K4PCl (P-6m2)

This crystal was modelled from Cs4PCl (P-6m2; itself made from Cs2S by substitution) by replacing Cs by K.

Method
GPAW relaxed the cell in PBEsol, with GPAW's PBE PAW data sets, plane waves to 500 eV, Gaussian smearing of 0.1 eV. That geometry also served for G0W0@PBE (ABINIT) and r2SCAN (VASP). A copy was also relaxed with the machine-learned potential PET-MAD-S 1.6.

Computing times, on virtual CPUs of a shared server
Method | k-points | One run
PBEsol (GPAW) | 7×7×5 | 2 min on 2 CPUs
r2SCAN (VASP) | 7×7×5 | not given
HSE06 (PySCF) | 4×4×3 | not given
G0W0@PBE (ABINIT) | 3×3×2 | not given
PET-MAD-S 1.6 | n/a | under 1 s on 1 CPU
One run is the wall time to compute the 6-atom cell from scratch, at fixed geometry with those k-points, plus any analysis of its bands, orbitals and charges, which differs between methods.

A machine-learned potential finds that this structure, once disturbed, distorts and gains at least 66 meV per atom. The G0W0@PBE gap is rough, as its k-mesh is coarse. The formation energy's elemental references include orthorhombic P.

Structure
Hexagonal, P-6m2 (No. 187), with a = 5.430 Å, c = 7.101 Å
P 1d (1/3, 2/3, 1/2)
Cl 1a (0, 0, 0)
K 2i (2/3, 1/3, 0.274), 1c (1/3, 2/3, 0), 1b (0, 0, 1/2)

Properties
Property | Method and value
Band gap (eV) | PBEsol gives 0.32, G0W0@PBE gives 1.03, r2SCAN gives 0.72
Formation energy (eV/atom) | PBEsol gives −0.733, PET-MAD-S 1.6 gives −0.919
Volume per atom (Å³) | PBEsol gives 30.22, PET-MAD-S 1.6 gives 31.29
Bulk modulus (GPa) | PET-MAD-S 1.6 gives 16
Harmonic-mean electron mass (m_e) | PBEsol gives 0.177
Highest TO phonon at Γ (cm⁻¹) | PET-MAD-S 1.6 gives 204

In PBEsol the gap is indirect; the valence edge is mainly P p; the conduction edge is mainly K s and P s.

Stability
At 0 K, local-orbital PBE in the program CP2K finds no imaginary vibration at the zone centre, though PET-MAD-S 1.6 finds it unstable, with imaginary vibration in a supercell of 48 atoms (down to 56i cm⁻¹).